Relaxed structures: TiSi

Films of TiSi with (10-10) faces were cut to different thicknesses. Each has the bulk's composition, and bare surfaces. The in-plane lattice was held at the bulk's, and all atoms relaxed.

TiSi (P63/mmc), relaxed in PBEsol (VASP):
{"group": "P6_3/mmc", "cell": {"a": 3.427, "c": 6.475}, "sites": [["Si", "2c", "1/3", "2/3", 0.25], ["Ti", "2a", 0, 0, 0]]}

The (10-10) surface of TiSi (P63/mmc), 5.9 Å film, relaxed in PBEsol (VASP):
8
Lattice="3.4269 0 0 0 6.4762 0 0 0 17.919" pbc="T T F"
Si 0 1.619 6.764
Ti 1.713 0.008 7.547
Ti 1.713 3.23 7.547
Si 0 4.857 8.39
Si 1.713 1.619 9.529
Ti 0 3.246 10.372
Ti 0 6.468 10.372
Si 1.713 4.857 11.155

The (10-10) surface of TiSi (P63/mmc), 8.9 Å film, relaxed in PBEsol (VASP):
12
Lattice="3.4269 0 0 0 6.4762 0 0 0 20.8704" pbc="T T F"
Si 0 1.619 6.872
Ti 1.713 3.261 7.562
Ti 1.713 6.453 7.562
Si 0 4.857 8.421
Si 1.713 1.619 9.476
Ti 0 0 10.435
Ti 0 3.238 10.435
Si 1.713 4.857 11.395
Si 0 1.619 12.45
Ti 1.713 0.023 13.309
Ti 1.713 3.215 13.309
Si 0 4.857 13.998

The (10-10) surface of TiSi (P63/mmc), 11.8 Å film, relaxed in PBEsol (VASP):
16
Lattice="3.4269 0 0 0 6.4762 0 0 0 23.8218" pbc="T T F"
Si 0 1.619 6.889
Ti 1.713 3.287 7.542
Ti 1.713 6.428 7.542
Si 0 4.857 8.478
Si 1.713 1.619 9.42
Ti 0 0.048 10.456
Ti 0 3.19 10.456
Si 1.713 4.857 11.347
Si 0 1.619 12.475
Ti 1.713 3.286 13.366
Ti 1.713 6.429 13.366
Si 0 4.857 14.402
Si 1.713 1.619 15.344
Ti 0 0.048 16.28
Ti 0 3.19 16.28
Si 1.713 4.857 16.933
